Relaxed structures: Mg2PN3

The amount of Co in Mg2PN3 was varied, by putting it in place of one P atom in cells of 72, 48 and 24 atoms. In each cell the atoms and the lattice relaxed.

Co substituting for P in Mg2PN3 (Cmc21), 8.33% Co, relaxed in HSE06:
72
Lattice="0 -0.0039 -9.441 9.7189 0 0 4.8595 -8.4798 -0.0035" pbc="T T T"
Mg 6.454 -7.54 -9.442
Mg 12.984 -7.54 -9.442
Mg 3.27 -1.89 -9.407
Mg 6.449 -1.89 -9.407
N 8.352 -6.759 -9.169
N 11.086 -6.759 -9.169
N 3.496 -3.95 -9.201
N 6.223 -3.95 -9.201
N 1.361 -1.113 -9.199
N 8.358 -1.113 -9.199
N 4.859 -6.277 -8.849
N 9.719 -3.445 -8.846
N 4.859 -0.613 -8.845
P 4.859 -6.57 -7.183
P 9.719 -3.736 -7.179
P 4.859 -0.912 -7.182
Mg 8.128 -6.585 -7.069
Mg 11.31 -6.585 -7.069
Mg 3.273 -3.77 -7.083
Mg 6.446 -3.77 -7.083
Mg 1.586 -0.937 -7.082
Mg 8.133 -0.937 -7.082
N 3.494 -1.717 -6.856
N 6.225 -1.717 -6.856
N 6.221 -7.366 -6.841
N 13.216 -7.366 -6.841
N 8.356 -4.53 -6.838
N 11.082 -4.53 -6.838
N 9.719 -7.858 -6.505
N 4.859 -5.039 -6.49
N 9.719 -2.205 -6.487
P 9.719 -7.568 -4.837
P 4.859 -4.748 -4.825
P 9.719 -1.913 -4.822
Mg 6.448 -7.542 -4.733
Mg 12.99 -7.542 -4.733
Mg 8.137 -4.711 -4.731
Mg 11.301 -4.711 -4.731
Mg 3.273 -1.894 -4.725
Mg 6.446 -1.894 -4.725
N 8.355 -6.763 -4.502
N 11.082 -6.763 -4.502
N 3.496 -3.951 -4.486
N 6.223 -3.951 -4.486
N 1.362 -1.113 -4.483
N 8.357 -1.113 -4.483
N 4.859 -0.638 -4.213
N 4.859 -6.276 -4.128
N 9.719 -3.442 -4.126
P 4.859 -6.569 -2.462
P 9.719 -3.742 -2.46
Mg 8.136 -6.595 -2.39
Mg 11.302 -6.595 -2.39
Mg 3.265 -3.811 -2.376
Mg 6.454 -3.811 -2.376
Mg 1.558 -0.928 -2.37
Co 4.859 -0.931 -2.435
Mg 8.161 -0.928 -2.37
N 6.225 -7.362 -2.122
N 13.213 -7.362 -2.122
N 8.359 -4.545 -2.123
N 11.078 -4.545 -2.123
N 3.423 -1.768 -2.103
N 6.296 -1.768 -2.103
N 4.859 -5.041 -1.766
N 9.719 -2.211 -1.763
N 9.719 -7.781 -1.739
P 9.719 -7.545 -0.075
P 4.859 -4.742 -0.097
P 9.719 -1.911 -0.096
Mg 8.134 -4.714 -0.003
Mg 11.304 -4.714 -0.003

Co substituting for P in Mg2PN3 (Cmc21), 8.33% Co, relaxed in PBEsol:
72
Lattice="0 -0.0033 -9.4477 9.7498 0 0 4.8749 -8.5133 -0.0029" pbc="T T T"
Mg 6.474 -7.569 -9.445
Mg 13.026 -7.569 -9.445
Mg 8.16 -4.735 -9.446
Mg 11.34 -4.735 -9.446
Mg 3.282 -1.895 -9.419
Mg 6.468 -1.895 -9.419
N 8.374 -6.783 -9.175
N 11.125 -6.783 -9.175
N 3.502 -3.96 -9.209
N 6.248 -3.96 -9.209
N 1.369 -1.112 -9.205
N 8.381 -1.112 -9.205
N 4.875 -6.303 -8.862
N 9.75 -3.461 -8.859
N 4.875 -0.621 -8.854
P 4.875 -6.598 -7.188
P 9.75 -3.753 -7.185
P 4.875 -0.92 -7.182
Mg 8.153 -6.611 -7.067
Mg 11.346 -6.611 -7.067
Mg 3.284 -3.782 -7.083
Mg 6.466 -3.782 -7.083
Mg 1.593 -0.942 -7.081
Mg 8.157 -0.942 -7.081
N 3.501 -1.727 -6.855
N 6.249 -1.727 -6.855
N 6.245 -7.399 -6.848
N 13.254 -7.399 -6.848
N 8.378 -4.551 -6.845
N 11.122 -4.551 -6.845
N 9.75 -7.885 -6.517
N 4.875 -5.055 -6.503
N 9.75 -2.211 -6.498
P 9.75 -7.592 -4.84
P 4.875 -4.764 -4.829
P 9.75 -1.916 -4.825
Mg 6.469 -7.57 -4.733
Mg 13.031 -7.57 -4.733
Mg 8.163 -4.725 -4.731
Mg 11.337 -4.725 -4.731
Mg 3.287 -1.899 -4.711
Mg 6.463 -1.899 -4.711
N 8.377 -6.781 -4.508
N 11.123 -6.781 -4.508
N 3.503 -3.964 -4.49
N 6.247 -3.964 -4.49
N 1.37 -1.112 -4.487
N 8.38 -1.112 -4.487
N 4.875 -0.635 -4.224
N 4.875 -6.305 -4.138
N 9.75 -3.457 -4.134
P 4.875 -6.598 -2.464
P 9.75 -3.76 -2.461
Mg 8.164 -6.623 -2.391
Mg 11.336 -6.623 -2.391
Mg 3.273 -3.829 -2.374
Mg 6.476 -3.829 -2.374
Mg 1.56 -0.934 -2.368
Co 4.875 -0.941 -2.434
Mg 8.19 -0.934 -2.368
N 6.249 -7.395 -2.124
N 13.251 -7.395 -2.124
N 8.383 -4.569 -2.124
N 11.117 -4.569 -2.124
N 3.421 -1.784 -2.113
N 6.328 -1.784 -2.113
N 4.875 -5.058 -1.774
N 9.75 -2.219 -1.77
N 9.75 -7.812 -1.744
P 9.75 -7.577 -0.072
P 4.875 -4.757 -0.099
P 9.75 -1.916 -0.096

Co substituting for P in Mg2PN3 (Cmc21), 8.33% Co, relaxed in r2SCAN:
72
Lattice="0 -0.0035 -9.4417 9.7371 0 0 4.8686 -8.494 -0.0031" pbc="T T T"
Mg 6.466 -7.551 -9.438
Mg 13.008 -7.551 -9.438
Mg 8.148 -4.724 -9.439
Mg 11.326 -4.724 -9.439
Mg 3.275 -1.893 -9.409
Mg 6.462 -1.893 -9.409
N 8.366 -6.769 -9.167
N 11.108 -6.769 -9.167
N 3.501 -3.955 -9.202
N 6.236 -3.955 -9.202
N 1.364 -1.112 -9.199
N 8.373 -1.112 -9.199
N 4.869 -6.289 -8.855
N 9.737 -3.452 -8.852
N 4.869 -0.618 -8.852
P 4.869 -6.583 -7.185
P 9.737 -3.744 -7.181
P 4.869 -0.917 -7.184
Mg 8.142 -6.597 -7.062
Mg 11.332 -6.597 -7.062
Mg 3.279 -3.776 -7.078
Mg 6.458 -3.776 -7.078
Mg 1.59 -0.94 -7.076
Mg 8.147 -0.94 -7.076
N 3.499 -1.721 -6.856
N 6.238 -1.721 -6.856
N 6.234 -7.38 -6.843
N 13.24 -7.38 -6.843
N 8.37 -4.539 -6.84
N 11.104 -4.539 -6.84
N 9.737 -7.868 -6.513
N 4.869 -5.046 -6.496
N 9.737 -2.207 -6.493
P 9.737 -7.577 -4.841
P 4.869 -4.754 -4.827
P 9.737 -1.913 -4.824
Mg 6.46 -7.553 -4.729
Mg 13.014 -7.553 -4.729
Mg 8.152 -4.715 -4.728
Mg 11.323 -4.715 -4.728
Mg 3.28 -1.896 -4.713
Mg 6.457 -1.896 -4.713
N 8.37 -6.77 -4.506
N 11.105 -6.77 -4.506
N 3.501 -3.957 -4.488
N 6.236 -3.957 -4.488
N 1.365 -1.112 -4.485
N 8.372 -1.112 -4.485
N 4.869 -0.636 -4.224
N 4.869 -6.29 -4.134
N 9.737 -3.449 -4.13
P 4.869 -6.582 -2.463
P 9.737 -3.75 -2.461
Mg 8.151 -6.606 -2.39
Mg 11.324 -6.606 -2.39
Mg 3.269 -3.82 -2.372
Mg 6.468 -3.82 -2.372
Mg 1.559 -0.932 -2.366
Co 4.869 -0.934 -2.433
Mg 8.178 -0.932 -2.366
N 6.238 -7.376 -2.123
N 13.237 -7.376 -2.123
N 8.375 -4.556 -2.123
N 11.1 -4.556 -2.123
N 3.417 -1.779 -2.107
N 6.32 -1.779 -2.107
N 4.869 -5.047 -1.771
N 9.737 -2.214 -1.767
N 9.737 -7.786 -1.741
P 9.737 -7.556 -0.073
P 4.869 -4.748 -0.099
P 9.737 -1.912 -0.097

Co substituting for P in Mg2PN3 (Cmc21), 8.33% Co, relaxed in r2SCAN+rVV10:
72
Lattice="0 -0.0035 -9.4111 9.7268 0 0 4.8634 -8.4857 -0.0031" pbc="T T T"
Mg 6.46 -7.544 -9.403
Mg 12.994 -7.544 -9.403
Mg 8.139 -4.72 -9.404
Mg 11.314 -4.72 -9.404
Mg 3.271 -1.891 -9.376
Mg 6.456 -1.891 -9.376
N 3.496 -3.95 -9.174
N 6.231 -3.95 -9.174
N 1.363 -1.11 -9.171
N 8.363 -1.11 -9.171
N 8.356 -6.761 -9.139
N 11.098 -6.761 -9.139
N 4.863 -6.284 -8.831
N 9.727 -3.45 -8.828
N 4.863 -0.618 -8.829
P 4.863 -6.577 -7.163
P 9.727 -3.741 -7.159
P 4.863 -0.917 -7.162
Mg 3.276 -3.772 -7.051
Mg 6.451 -3.772 -7.051
Mg 8.133 -6.59 -7.034
Mg 11.32 -6.59 -7.034
Mg 1.589 -0.939 -7.049
Mg 8.137 -0.939 -7.049
N 6.229 -7.374 -6.823
N 13.225 -7.374 -6.823
N 8.36 -4.535 -6.82
N 11.093 -4.535 -6.82
N 3.495 -1.72 -6.834
N 6.232 -1.72 -6.834
N 9.727 -7.86 -6.496
N 4.863 -5.04 -6.48
N 9.727 -2.203 -6.476
P 9.727 -7.569 -4.825
P 4.863 -4.749 -4.813
P 9.727 -1.91 -4.81
Mg 6.454 -7.546 -4.71
Mg 13 -7.546 -4.71
Mg 8.143 -4.71 -4.709
Mg 11.311 -4.71 -4.709
Mg 3.276 -1.894 -4.691
Mg 6.451 -1.894 -4.691
N 8.36 -6.762 -4.493
N 11.094 -6.762 -4.493
N 3.496 -3.952 -4.475
N 6.231 -3.952 -4.475
N 1.365 -1.109 -4.473
N 8.362 -1.109 -4.473
N 4.863 -0.636 -4.212
N 4.863 -6.285 -4.125
N 9.727 -3.446 -4.122
P 4.863 -6.576 -2.457
P 9.727 -3.747 -2.454
Mg 8.141 -6.599 -2.378
Mg 11.313 -6.599 -2.378
Mg 3.266 -3.817 -2.36
Mg 6.461 -3.817 -2.36
Mg 1.558 -0.93 -2.355
Co 4.863 -0.935 -2.423
Mg 8.169 -0.93 -2.355
N 6.232 -7.37 -2.118
N 13.221 -7.37 -2.118
N 8.365 -4.552 -2.118
N 11.089 -4.552 -2.118
N 3.411 -1.779 -2.104
N 6.316 -1.779 -2.104
N 4.863 -5.041 -1.77
N 9.727 -2.21 -1.766
N 9.727 -7.776 -1.74
P 9.727 -7.548 -0.075
P 4.863 -4.743 -0.1
P 9.727 -1.909 -0.098

Co substituting for P in Mg2PN3 (Cmc21), 12.5% Co, relaxed in HSE06:
48
Lattice="0 -5.6587 -4.7324 0 5.6534 -4.7261 9.7239 0 0" pbc="T T T"
N 4.862 -0.615 -8.86
P 4.862 -0.919 -7.196
P 0 1.909 -7.19
Mg 1.582 -0.943 -7.097
Mg 8.141 -0.943 -7.097
Mg 3.262 1.849 -7.089
Mg 6.462 1.849 -7.089
N 3.493 -1.718 -6.871
N 6.231 -1.718 -6.871
N 1.356 1.105 -6.848
N 8.368 1.105 -6.848
N 0 -2.213 -6.496
N 4.862 0.614 -6.51
N 0 3.441 -6.492
P 4.862 -4.727 -4.808
P 0 -1.918 -4.829
P 4.862 0.909 -4.841
P 0 3.741 -4.823
Mg 1.591 -4.716 -4.738
Mg 8.133 -4.716 -4.738
Mg 3.274 -1.896 -4.736
Mg 6.45 -1.896 -4.736
Mg 1.587 0.938 -4.738
Mg 8.137 0.938 -4.738
Mg 3.272 3.773 -4.697
Mg 6.452 3.773 -4.697
N 3.492 -3.94 -4.459
N 6.232 -3.94 -4.459
N 1.361 -1.115 -4.492
N 8.363 -1.115 -4.492
N 3.497 1.712 -4.505
N 6.227 1.712 -4.505
N 1.359 4.543 -4.482
N 8.364 4.543 -4.482
N 4.862 -0.64 -4.22
N 0 -3.447 -4.131
N 0 2.211 -4.13
P 0 1.919 -2.462
Mg 1.558 -0.927 -2.379
Co 4.862 -0.926 -2.44
Mg 8.166 -0.927 -2.379
Mg 3.275 1.887 -2.391
Mg 6.449 1.887 -2.391
N 3.425 -1.757 -2.101
N 6.299 -1.757 -2.101
N 1.363 1.12 -2.123
N 8.361 1.12 -2.123
N 4.862 0.704 -1.74

Co substituting for P in Mg2PN3 (Cmc21), 12.5% Co, relaxed in PBEsol:
48
Lattice="0 -5.6819 -4.7305 0 5.6781 -4.726 9.7593 0 0" pbc="T T T"
N 4.88 -0.623 -8.863
P 4.88 -0.927 -7.19
P 0 1.914 -7.189
Mg 1.59 -0.95 -7.087
Mg 8.17 -0.95 -7.087
Mg 3.271 1.854 -7.08
Mg 6.489 1.854 -7.08
N 3.502 -1.727 -6.863
N 6.258 -1.727 -6.863
N 1.364 1.104 -6.848
N 8.395 1.104 -6.848
N 0 -2.22 -6.503
N 4.88 0.622 -6.518
N 0 3.457 -6.498
P 4.88 -4.748 -4.805
P 0 -1.922 -4.828
P 4.88 0.922 -4.84
P 0 3.76 -4.823
Mg 1.595 -4.735 -4.732
Mg 8.164 -4.735 -4.732
Mg 3.289 -1.9 -4.714
Mg 6.47 -1.9 -4.714
Mg 1.592 0.944 -4.731
Mg 8.167 0.944 -4.731
Mg 3.284 3.795 -4.702
Mg 6.475 3.795 -4.702
N 3.501 -3.955 -4.46
N 6.258 -3.955 -4.46
N 1.369 -1.114 -4.493
N 8.39 -1.114 -4.493
N 3.504 1.731 -4.51
N 6.255 1.731 -4.51
N 1.368 4.568 -4.483
N 8.391 4.568 -4.483
N 4.88 -0.634 -4.227
N 0 -3.464 -4.138
N 0 2.218 -4.137
P 0 1.924 -2.463
Mg 1.559 -0.933 -2.374
Co 4.88 -0.936 -2.437
Mg 8.2 -0.933 -2.374
Mg 3.288 1.897 -2.386
Mg 6.472 1.897 -2.386
N 3.423 -1.774 -2.112
N 6.336 -1.774 -2.112
N 1.372 1.121 -2.126
N 8.387 1.121 -2.126
N 4.88 0.706 -1.747

Co substituting for P in Mg2PN3 (Cmc21), 12.5% Co, relaxed in r2SCAN:
48
Lattice="0 -5.6688 -4.7302 0 5.6645 -4.725 9.7454 0 0" pbc="T T T"
N 4.873 -0.619 -8.864
P 4.873 -0.924 -7.195
P 0 1.911 -7.189
Mg 1.587 -0.947 -7.087
Mg 8.158 -0.947 -7.087
Mg 3.266 1.851 -7.079
Mg 6.479 1.851 -7.079
N 3.5 -1.722 -6.868
N 6.245 -1.722 -6.868
N 1.359 1.104 -6.847
N 8.386 1.104 -6.847
N 0 -2.215 -6.5
N 4.873 0.618 -6.517
N 0 3.449 -6.495
P 4.873 -4.733 -4.805
P 0 -1.918 -4.829
P 4.873 0.916 -4.842
P 0 3.751 -4.823
Mg 1.594 -4.724 -4.731
Mg 8.151 -4.724 -4.731
Mg 3.281 -1.897 -4.72
Mg 6.464 -1.897 -4.72
Mg 1.59 0.942 -4.732
Mg 8.155 0.942 -4.732
Mg 3.277 3.784 -4.697
Mg 6.468 3.784 -4.697
N 3.498 -3.947 -4.457
N 6.247 -3.947 -4.457
N 1.364 -1.114 -4.493
N 8.381 -1.114 -4.493
N 3.503 1.72 -4.508
N 6.242 1.72 -4.508
N 1.363 4.554 -4.48
N 8.383 4.554 -4.48
N 4.873 -0.638 -4.229
N 0 -3.455 -4.135
N 0 2.213 -4.134
P 0 1.92 -2.463
Mg 1.559 -0.93 -2.375
Co 4.873 -0.929 -2.438
Mg 8.187 -0.93 -2.375
Mg 3.281 1.892 -2.387
Mg 6.465 1.892 -2.387
N 3.419 -1.768 -2.105
N 6.327 -1.768 -2.105
N 1.367 1.12 -2.125
N 8.378 1.12 -2.125
N 4.873 0.713 -1.742

Co substituting for P in Mg2PN3 (Cmc21), 12.5% Co, relaxed in r2SCAN+rVV10:
48
Lattice="0 -5.6639 -4.7139 0 5.6596 -4.7087 9.7357 0 0" pbc="T T T"
N 4.868 -0.62 -8.839
P 4.868 -0.924 -7.171
P 0 1.909 -7.166
Mg 1.586 -0.946 -7.058
Mg 8.15 -0.946 -7.058
Mg 3.263 1.848 -7.05
Mg 6.473 1.848 -7.05
N 3.495 -1.721 -6.844
N 6.24 -1.721 -6.844
N 1.359 1.102 -6.825
N 8.377 1.102 -6.825
N 0 -2.213 -6.482
N 4.868 0.618 -6.498
N 0 3.447 -6.477
P 4.868 -4.729 -4.79
P 0 -1.916 -4.814
P 4.868 0.916 -4.826
P 0 3.748 -4.808
Mg 1.593 -4.72 -4.71
Mg 8.143 -4.72 -4.71
Mg 3.278 -1.895 -4.696
Mg 6.458 -1.895 -4.696
Mg 1.589 0.941 -4.711
Mg 8.147 0.941 -4.711
Mg 3.273 3.78 -4.678
Mg 6.462 3.78 -4.678
N 1.364 -1.112 -4.479
N 8.372 -1.112 -4.479
N 3.498 1.72 -4.494
N 6.238 1.72 -4.494
N 1.362 4.551 -4.467
N 8.373 4.551 -4.467
N 3.494 -3.943 -4.443
N 6.242 -3.943 -4.443
N 4.868 -0.637 -4.217
N 0 -3.453 -4.126
N 0 2.21 -4.125
P 0 1.918 -2.457
Mg 1.557 -0.929 -2.362
Co 4.868 -0.93 -2.427
Mg 8.179 -0.929 -2.362
Mg 3.276 1.892 -2.374
Mg 6.459 1.892 -2.374
N 3.413 -1.769 -2.102
N 6.323 -1.769 -2.102
N 1.367 1.119 -2.119
N 8.369 1.119 -2.119
N 4.868 0.714 -1.742

Co substituting for P in Mg2PN3 (Cmc21), 25% Co, relaxed in HSE06:
24
Lattice="0 5.6618 0.008 4.8644 -2.8376 -4.7702 -4.8644 -2.8376 -4.7702" pbc="T T T"
N 0 -3.478 -9.02
Co 0 -3.772 -7.235
Mg -1.589 -0.99 -7.202
Mg 1.589 -0.99 -7.202
N -1.431 1.055 -6.878
N 1.431 1.055 -6.878
N 0 -2.144 -6.507
Mg -3.271 -1.889 -4.788
P 0 -1.903 -4.839
Mg 3.271 -1.889 -4.788
Mg -1.587 0.936 -4.748
Mg 1.587 0.936 -4.748
N -1.367 -1.112 -4.484
N 1.367 -1.112 -4.484
N -3.502 1.714 -4.538
N 3.502 1.714 -4.538
N 0 2.217 -4.148
P 0 1.923 -2.48
Mg -1.561 -0.93 -2.384
Mg 1.561 -0.93 -2.384
N -1.363 1.118 -2.145
N 1.363 1.118 -2.145
N 0 3.454 -1.784
P 0 3.744 -0.11

Co substituting for P in Mg2PN3 (Cmc21), 25% Co, relaxed in PBEsol:
24
Lattice="0 5.6892 0.0074 4.8849 -2.8508 -4.761 -4.8849 -2.8508 -4.761" pbc="T T T"
N 0 -3.489 -9.012
Co 0 -3.795 -7.218
Mg -1.6 -0.999 -7.182
Mg 1.6 -0.999 -7.182
N -1.45 1.051 -6.879
N 1.45 1.051 -6.879
N 0 -2.152 -6.504
Mg -3.288 -1.892 -4.756
P 0 -1.911 -4.83
Mg 3.288 -1.892 -4.756
Mg -1.592 0.945 -4.742
Mg 1.592 0.945 -4.742
N -1.376 -1.111 -4.481
N 1.376 -1.111 -4.481
N -3.512 1.73 -4.536
N 3.512 1.73 -4.536
N 0 2.225 -4.148
P 0 1.927 -2.473
Mg -1.566 -0.935 -2.367
Mg 1.566 -0.935 -2.367
N -1.371 1.118 -2.138
N 1.371 1.118 -2.138
N 0 3.473 -1.792
P 0 3.767 -0.11

Co substituting for P in Mg2PN3 (Cmc21), 25% Co, relaxed in r2SCAN:
24
Lattice="0 5.675 0.0074 4.8775 -2.8437 -4.7653 -4.8775 -2.8437 -4.7653" pbc="T T T"
N 0 -3.484 -9.022
Co 0 -3.782 -7.225
Mg -1.597 -0.993 -7.191
Mg 1.597 -0.993 -7.191
N -1.448 1.05 -6.877
N 1.448 1.05 -6.877
N 0 -2.141 -6.504
Mg -3.28 -1.89 -4.769
P 0 -1.904 -4.834
Mg 3.28 -1.89 -4.769
Mg -1.592 0.94 -4.744
Mg 1.592 0.94 -4.744
N -1.371 -1.112 -4.48
N 1.371 -1.112 -4.48
N -3.511 1.721 -4.538
N 3.511 1.721 -4.538
N 0 2.22 -4.152
P 0 1.924 -2.48
Mg -1.565 -0.933 -2.372
Mg 1.565 -0.933 -2.372
N -1.367 1.119 -2.143
N 1.367 1.119 -2.143
N 0 3.464 -1.791
P 0 3.756 -0.113

Co substituting for P in Mg2PN3 (Cmc21), 25% Co, relaxed in r2SCAN+rVV10:
24
Lattice="0 5.672 0.0073 4.8736 -2.8421 -4.7455 -4.8736 -2.8421 -4.7455" pbc="T T T"
N 0 -3.481 -8.987
Co 0 -3.781 -7.193
Mg -1.598 -0.993 -7.156
Mg 1.598 -0.993 -7.156
N -1.45 1.047 -6.853
N 1.45 1.047 -6.853
N 0 -2.138 -6.484
P 0 -1.902 -4.816
Mg -3.278 -1.888 -4.74
Mg 3.278 -1.888 -4.74
Mg -1.591 0.939 -4.721
Mg 1.591 0.939 -4.721
N -1.37 -1.11 -4.464
N 1.37 -1.11 -4.464
N -3.507 1.722 -4.522
N 3.507 1.722 -4.522
N 0 2.218 -4.142
P 0 1.922 -2.471
Mg -1.563 -0.931 -2.356
Mg 1.563 -0.931 -2.356
N -1.366 1.117 -2.136
N 1.366 1.117 -2.136
N 0 3.462 -1.789
P 0 3.755 -0.113
